Computed properties of Nb2W2Mo (Cm)

Nb2W2Mo was built from Ta2W2Mo (Cm; itself made from W by substitution) by replacing Ta by Nb.

The geometry is from r2SCAN (VASP, 450 eV cutoff) under symmetry constraints. Values from PBEsol (VASP) and the machine-learned potential PET-MAD-S 1.6 follow a separate relaxation.

Computing times, on virtual CPUs of a shared Intel Xeon server
Method | k-points | One run
r2SCAN (VASP) | 8×8×12 | not given
r2SCAN (GPAW) | 8×8×12 | 5.9 min on 8 CPUs
PBEsol (VASP) | 8×8×12 | not given
TPSS (VASP) | 8×8×12 | not given
PET-MAD-S 1.6 | n/a | under 1 s on 1 CPU
One run is the wall time to compute the 5-atom cell from scratch, at fixed geometry with those k-points, plus any analysis of its bands, orbitals and charges, which differs between methods.

The density of states is a broadened average over interpolated bands, and can be 20% or more from the value at the Fermi level itself.

Formation energy (eV/atom): r2SCAN gives −0.070, PBEsol gives −0.076, PET-MAD-S 1.6 gives −0.039
Volume per atom (Å³): r2SCAN gives 16.57, PBEsol gives 16.22, PET-MAD-S 1.6 gives 16.69
Bulk modulus (GPa): PET-MAD-S 1.6 gives 175
Density of states at E_F (states/eV per atom): r2SCAN gives 0.50, PBEsol gives 0.51

It has no band gap in r2SCAN, and the states at the Fermi level are mainly Nb d and W d.

At 0 K, PET-MAD-S 1.6 finds no imaginary vibration in a supercell of 80 atoms.

{"space_group": "Cm (No. 8)", "abc_angstrom": [13.205, 4.552, 2.783], "angles": [90, 97.94, 90], "sites": [["Mo", "2a", 0.6009, 0, 0.4027], ["Nb", "2a", 0.0011, 0, 0.0032], ["Nb", "2a", 0.799, 0, 0.2038], ["W", "2a", 0.3997, 0, 0.5983], ["W", "2a", 0.1994, 0, 0.792]]}